Computed properties of WCo4NiSi9 (R3m)

The starting structure is that of CoSi2 (Fm-3m), with 1/10 of the Si replaced by W and 1/5 of the Co replaced by Ni in one ordered arrangement.

Our DFT code relaxed the cell in r2SCAN, with our DFT code's soft PAW datasets, plane waves to 500 eV, Gaussian smearing of 0.1 eV. That geometry also served for the hybrid HSE06 (our DFT code). A copy was also relaxed with PBEsol (our DFT code).

Computing times, on virtual CPUs of a shared AMD EPYC server
Method | k-points | One run
r2SCAN (our DFT code) | 10×10×10 | 2.8 min on 2 CPUs
r2SCAN (VASP) | 10×10×10 | not given
PBEsol (our DFT code) | 10×10×10 | 1.8 min on 2 CPUs
TM (VASP) | 10×10×10 | not given
r2SCAN+rVV10 (our DFT code) | 10×10×10 | 1.7 min on 2 CPUs
HISS (our DFT code) | 10×10×10 | 2.6 min on 16 CPUs
HSE06 (our DFT code) | 10×10×10 | 2.3 min on 16 CPUs
One run is the wall time to compute the 15-atom cell from scratch, at fixed geometry with those k-points, plus any analysis of its bands, orbitals and charges, which differs between methods.

The properties listed below are for a state with no moment on Co or Ni. HSE06 tends to make a metal's bands too wide and its moments too large, so a GGA is often nearer to measurement. The density of states is a broadened average over interpolated bands, and can be 20% or more from the value at the Fermi level itself. The k-mesh alone can make changes of about 3% in the density of states, so its trend here is hardly resolved.

Formation energy (eV/atom): r2SCAN gives −0.344, PBEsol gives −0.487
Volume per atom (Å³): r2SCAN gives 12.94, PBEsol gives 12.90
Density of states within 0.4 eV of E_F (states/eV per atom): r2SCAN gives 0.30, HSE06 gives 0.23, PBEsol gives 0.33

It has no band gap in r2SCAN. It has none in HISS or HSE06 either.

At 0 K, the machine-learned potential MACE-MPA-0 finds no imaginary vibration in a supercell of 60 atoms.

The crystal is trigonal (R3m). Its primitive cell in POSCAR format:
WCo4NiSi9
1.0
-3.2788 -1.893 0
3.2788 -1.893 0
1.0929 1.893 15.6304
Si Co Ni W
9 4 1 1
Direct
0.9029 0.9515 0.8544
0.3014 0.6507 0.9521
0.1064 0.5532 0.6596
0.5068 0.2534 0.7603
0.2983 0.1492 0.4475
0.4945 0.7472 0.2417
0.8922 0.4461 0.3383
0.6984 0.3492 0.0476
0.0975 0.0488 0.1463
0.0002 0.0001 0.0003
0.2022 0.6011 0.8033
0.402 0.201 0.6029
0.7974 0.3987 0.1961
0.5974 0.7987 0.3961
0.7024 0.8512 0.5536